Relaxed structures: SnSi5Ge6

One point defect at a time was put into SnSi5Ge6: Si vacancy (site 1 of 3); Sn-on-Ge antisite (next to 4 Si); Si interstitial. The perfect cell has 24 atoms. Its lattice was held, and the atoms relaxed.

SnSi5Ge6 (P2), relaxed in r2SCAN (VASP):
{"group": "P2", "cell": {"a": 5.637, "b": 5.638, "c": 8.905, "beta": 108.45}, "sites": [["Ge", "1b", 0, 0.2426, 0.5], ["Ge", "1d", 0.5, 0.7574, 0.5], ["Ge", "2e", 0.1751, 0.7347, 0.8232], ["Ge", "2e", 0.3516, 0.2652, 0.1767], ["Si", "1c", 0.5, 0.5, 0], ["Si", "2e", 0.1701, 0.5001, 0.3403], ["Si", "2e", 0.3326, 0.0001, 0.665], ["Sn", "1a", 0, 0.9998, 0]]}

SnSi5Ge6 (P2), relaxed in PBEsol (VASP):
{"group": "P2", "cell": {"a": 5.63, "b": 5.63, "c": 8.891, "beta": 108.46}, "sites": [["Ge", "1b", 0, 0.2423, 0.5], ["Ge", "1d", 0.5, 0.758, 0.5], ["Ge", "2e", 0.1748, 0.7342, 0.8231], ["Ge", "2e", 0.3517, 0.2657, 0.1769], ["Si", "1c", 0.5, 0.4999, 0], ["Si", "2e", 0.1704, 0.5, 0.3407], ["Si", "2e", 0.3326, 0, 0.6653], ["Sn", "1a", 0, 0.9999, 0]]}

SnSi5Ge6 (P2), relaxed in SOGGA11 (VASP):
{"group": "P2", "cell": {"a": 5.628, "b": 5.632, "c": 8.884, "beta": 108.47}, "sites": [["Ge", "1b", 0, 0.2381, 0.5], ["Ge", "1d", 0.5, 0.7595, 0.5], ["Ge", "2e", 0.1753, 0.7315, 0.8215], ["Ge", "2e", 0.3526, 0.2694, 0.178], ["Si", "1c", 0.5, 0.5006, 0], ["Si", "2e", 0.1708, 0.4998, 0.3431], ["Si", "2e", 0.3343, 0.0002, 0.6665], ["Sn", "1a", 0, 0.9998, 0]]}

A neutral Si vacancy (site 1 of 3) in SnSi5Ge6 (P2), 24-atom cell, relaxed in r2SCAN (VASP):
23
Lattice="5.6372 0 5.6379 -5.6372 0 5.6379 2.8186 -8.4467 0" pbc="T T T"
Ge 1.353 -6.958 1.477
Ge 1.609 -1.469 1.659
Si 2.845 -5.585 2.811
Si 0.012 -2.869 2.829
Ge 4.463 -6.975 3.993
Ge 3.993 -1.471 3.993
Ge -1.347 -6.973 4.159
Ge -1.471 -1.473 4.159
Ge 1.405 -4.261 4.282
Sn 2.837 -8.356 5.63
Si 5.649 -5.619 5.614
Si 2.807 -2.827 5.614
Sn 5.618 -0.09 5.63
Si 0 -5.66 5.669
Si -2.819 -2.787 5.669
Ge -1.409 -4.223 6.985
Ge 4.228 -4.223 6.986
Ge 1.466 -1.489 7.115
Ge 1.21 -6.978 7.297
Si -0.026 -2.861 8.449
Si 2.819 0 8.448
Si 2.806 -5.577 8.467
Ge 1.414 -4.186 9.92

A neutral Si vacancy (site 1 of 3) in SnSi5Ge6 (P2), 24-atom cell, relaxed in PBEsol (VASP):
23
Lattice="5.6304 0 5.6305 -5.6304 0 5.6305 2.8152 -8.4339 0" pbc="T T T"
Ge 1.365 -6.944 1.458
Ge 1.703 -1.394 1.748
Si 2.863 -5.598 2.82
Si 0.038 -2.866 2.825
Ge 4.558 -7.035 3.878
Ge 3.887 -1.399 3.878
Ge -1.375 -6.971 4.168
Ge -1.441 -1.463 4.168
Ge 1.414 -4.28 4.285
Sn 2.847 -8.25 5.627
Si 5.626 -5.633 5.589
Si 2.819 -2.801 5.589
Sn 5.598 -0.184 5.627
Si 0.003 -5.676 5.68
Si -2.818 -2.758 5.68
Ge -1.408 -4.217 6.976
Ge 4.223 -4.217 6.968
Ge 1.45 -1.49 7.089
Ge 1.112 -7.04 7.379
Si 2.815 0 8.437
Si 2.778 -5.568 8.456
Si -0.048 -2.836 8.451
Ge 1.401 -4.153 9.915

A neutral Si vacancy (site 1 of 3) in SnSi5Ge6 (P2), 24-atom cell, relaxed in SOGGA11 (VASP):
23
Lattice="5.6278 0 5.6316 -5.6278 0 5.6316 2.8139 -8.4263 0" pbc="T T T"
Ge 1.362 -6.921 1.437
Ge 1.761 -1.299 1.864
Si 2.884 -5.607 2.815
Si 0.068 -2.878 2.82
Ge 4.594 -7.121 3.802
Ge 3.847 -1.306 3.802
Ge -1.371 -6.939 4.161
Ge -1.443 -1.487 4.161
Ge 1.431 -4.304 4.299
Sn 2.822 -8.199 5.634
Si 5.593 -5.649 5.553
Si 2.849 -2.777 5.553
Sn 5.619 -0.228 5.634
Si 0.036 -5.712 5.718
Si -2.849 -2.715 5.718
Ge -1.407 -4.213 6.95
Ge 4.221 -4.213 6.971
Ge 1.452 -1.505 7.069
Ge 1.053 -7.127 7.495
Si -0.07 -2.819 8.446
Si 2.814 0 8.425
Si 2.746 -5.548 8.452
Ge 1.383 -4.123 9.931

A neutral Sn-on-Ge antisite (next to 4 Si) in SnSi5Ge6 (P2), 24-atom cell, relaxed in r2SCAN (VASP):
24
Lattice="5.6372 0 5.6379 -5.6372 0 5.6379 2.8186 -8.4467 0" pbc="T T T"
Sn 2.801 -8.402 0.021
Ge 1.303 -6.933 1.5
Ge 1.456 -1.465 1.496
Si -0.002 -2.878 2.817
Si 2.819 0 2.821
Si 2.76 -5.637 2.888
Ge -1.334 -6.981 4.113
Ge -1.484 -1.466 4.113
Ge 4.299 -6.981 4.17
Ge 4.157 -1.466 4.17
Ge 1.411 -4.227 4.273
Si 0.068 -5.702 5.57
Si 5.629 -5.606 5.635
Si 2.826 -2.841 5.635
Si -2.887 -2.745 5.57
Sn 0.018 -0.045 5.659
Sn -1.409 -4.223 6.998
Ge 4.228 -4.223 7.004
Ge 1.362 -6.982 7.134
Ge 1.515 -1.514 7.138
Si 2.819 0 8.418
Si 2.821 -5.569 8.455
Si 0.059 -2.81 8.526
Ge 1.408 -4.22 9.911

A neutral Sn-on-Ge antisite (next to 4 Si) in SnSi5Ge6 (P2), 24-atom cell, relaxed in PBEsol (VASP):
24
Lattice="5.6304 0 5.6305 -5.6304 0 5.6305 2.8152 -8.4339 0" pbc="T T T"
Sn 2.799 -8.387 0.023
Ge 1.301 -6.919 1.499
Ge 1.454 -1.464 1.499
Si -0.003 -2.877 2.814
Si 2.815 0 2.819
Si 2.758 -5.624 2.885
Ge -1.332 -6.97 4.103
Ge -1.483 -1.464 4.103
Ge 4.292 -6.971 4.164
Ge 4.154 -1.463 4.164
Ge 1.41 -4.218 4.269
Si 0.071 -5.697 5.562
Si 5.621 -5.6 5.627
Si 2.825 -2.834 5.627
Si -2.886 -2.737 5.562
Sn 0.016 -0.047 5.653
Sn -1.408 -4.217 6.983
Ge 4.223 -4.217 6.993
Ge 1.361 -6.97 7.129
Ge 1.514 -1.515 7.13
Si 2.818 -5.557 8.444
Si 2.815 0 8.404
Si 0.057 -2.81 8.515
Ge 1.406 -4.216 9.899

A neutral Sn-on-Ge antisite (next to 4 Si) in SnSi5Ge6 (P2), 24-atom cell, relaxed in SOGGA11 (VASP):
24
Lattice="5.6278 0 5.6316 -5.6278 0 5.6316 2.8139 -8.4263 0" pbc="T T T"
Sn 2.793 -8.367 0.027
Ge 1.287 -6.891 1.515
Ge 1.453 -1.468 1.519
Si -0.001 -2.893 2.818
Si 2.814 0 2.821
Si 2.751 -5.605 2.892
Ge -1.326 -6.96 4.082
Ge -1.488 -1.466 4.082
Ge 4.292 -6.958 4.154
Ge 4.15 -1.469 4.154
Ge 1.408 -4.211 4.289
Si 0.081 -5.718 5.553
Si 5.613 -5.599 5.623
Si 2.828 -2.827 5.623
Si -2.895 -2.708 5.553
Sn 0.021 -0.059 5.659
Sn -1.407 -4.213 6.962
Ge 4.221 -4.213 6.987
Ge 1.527 -1.536 7.146
Ge 1.361 -6.958 7.15
Si 2.815 -5.534 8.449
Si 2.814 0 8.393
Si 0.063 -2.822 8.523
Ge 1.406 -4.216 9.92

A neutral Si interstitial in SnSi5Ge6 (P2), 24-atom cell, spin-polarized, relaxed in r2SCAN (VASP):
25
Lattice="5.6372 0 5.6379 -5.6372 0 5.6379 2.8186 -8.4467 0" pbc="T T T"
Ge 1.493 -1.508 1.482
Ge 1.491 -6.788 1.654
Si -0.001 -2.876 2.786
Si 2.91 -5.352 2.85
Ge -1.308 -6.934 4.056
Ge 4.26 -6.91 4.086
Ge -1.51 -1.513 4.056
Ge 4.196 -1.536 4.086
Ge 1.409 -4.126 4.291
Sn -2.77 -8.408 5.626
Si 0.029 -5.626 5.57
Si -2.848 -2.821 5.57
Sn -0.049 -0.039 5.626
Si 5.641 -5.696 5.688
Si 2.815 -2.75 5.688
Si 2.819 0 5.914
Ge -1.409 -4.223 6.863
Ge 4.228 -4.223 6.995
Ge 1.325 -6.939 7.119
Ge 1.328 -1.659 7.292
Si 2.819 -5.57 8.423
Si -2.819 0 8.445
Si 2.819 0 8.364
Si -0.091 -3.095 8.488
Ge 1.41 -4.321 9.929

A neutral Si interstitial in SnSi5Ge6 (P2), 24-atom cell, spin-polarized, relaxed in PBEsol (VASP):
25
Lattice="5.6304 0 5.6305 -5.6304 0 5.6305 2.8152 -8.4339 0" pbc="T T T"
Ge 1.495 -1.503 1.49
Ge 1.491 -6.772 1.675
Si -0.004 -2.877 2.777
Si 2.815 0 2.824
Si 2.91 -5.295 2.861
Ge -1.305 -6.925 4.038
Ge -1.51 -1.509 4.038
Ge 4.23 -6.888 4.064
Ge 4.215 -1.546 4.064
Ge 1.402 -4.093 4.304
Sn -2.765 -8.383 5.628
Si 0.037 -5.63 5.555
Si -2.852 -2.804 5.555
Sn -0.05 -0.051 5.628
Si 5.623 -5.715 5.687
Si 2.822 -2.719 5.687
Si 2.815 0 5.854
Ge -1.408 -4.217 6.822
Ge 4.223 -4.217 6.976
Ge 1.32 -6.931 7.121
Ge 1.324 -1.662 7.306
Si 2.815 0 8.344
Si 2.819 -5.557 8.407
Si -0.095 -3.139 8.492
Ge 1.413 -4.341 9.935

A neutral Si interstitial in SnSi5Ge6 (P2), 24-atom cell, spin-polarized, relaxed in SOGGA11 (VASP):
25
Lattice="5.6278 0 5.6316 -5.6278 0 5.6316 2.8139 -8.4263 0" pbc="T T T"
Ge 1.498 -1.515 1.517
Ge 1.504 -6.747 1.674
Si -0.005 -2.897 2.785
Si 2.814 0 2.816
Si 2.91 -5.252 2.862
Ge -1.277 -6.89 4.017
Ge 4.202 -6.885 4.042
Ge -1.537 -1.537 4.017
Ge 4.24 -1.542 4.042
Ge 1.405 -4.08 4.332
Sn -2.718 -8.363 5.621
Si 0.054 -5.632 5.56
Si -2.868 -2.794 5.56
Sn -0.096 -0.063 5.621
Si 5.599 -5.709 5.682
Si 2.843 -2.717 5.682
Si 2.814 0 5.885
Ge -1.407 -4.213 6.787
Ge 4.221 -4.213 6.968
Ge 1.316 -6.911 7.149
Ge 1.31 -1.679 7.306
Si 2.819 -5.529 8.417
Si 2.814 0 8.361
Si -0.096 -3.174 8.494
Ge 1.409 -4.346 9.963
